Bi2As2Se3Te3 (Pm)

Bi2As2Se3Te3 was derived from Bi2Sb2Se3Te3 (Pm; itself made from Sb2Te3 by substitution) by replacing Sb by As.

PBE+D3(BJ): plane-wave DFT (VASP), gave the structure
HSEsol: hybrid DFT (VASP), at the PBE+D3(BJ) geometry
PET-OMAD-S+D3(BJ): machine-learned potential, relaxed for itself

Computing times, on virtual CPUs of a shared server
Method | k-points | One run
PBE+D3(BJ) (VASP) | 6×4×3 | 5.3 min on 1 CPU
r2SCAN+rVV10 (VASP) | 6×4×3 | 4.4 min on 2 CPUs
HSEsol (VASP) | 3×2×2 | 2.8 min on 4 CPUs
PET-OMAD-S+D3(BJ) | n/a | under 1 s on 1 CPU
One run is the wall time to compute the 10-atom cell from scratch, at fixed geometry with those k-points, plus any analysis of its bands, orbitals and charges, which differs between methods.

Spin-orbit coupling is left out of the properties listed below, though the crystal holds Bi and Te.

Monoclinic, Pm (No. 6), with a = 7.157 Å, b = 4.089 Å, c = 9.798 Å, β = 104.5°
Se 1a (0.194, 0, 0.664), 1a (0.995, 0, 0.988), 1b (0.757, 1/2, 0.628)
As 1b (0.891, 1/2, 0.182), 1b (0.089, 1/2, 0.803)
Te 1a (0.808, 0, 0.353), 1b (0.268, 1/2, 0.394), 1b (0.508, 1/2, 0.995)
Bi 1a (0.379, 0, 0.205), 1a (0.612, 0, 0.788)

Method | Band gap (eV) | Formation energy (eV/atom) | Volume per atom (Å³) | Bulk modulus (GPa)
PBE+D3(BJ) | 0.12 | −0.148 | 27.77 | n/a
HSEsol | 0.25 | n/a | n/a | n/a
PET-OMAD-S+D3(BJ) | n/a | −0.151 | 26.09 | 51

The PBE+D3(BJ) gap is so narrow that the bands may be crossed or inverted.

At 0 K, PET-OMAD-S+D3(BJ) finds it unstable, with imaginary vibration in a supercell of 80 atoms (down to 28i cm⁻¹).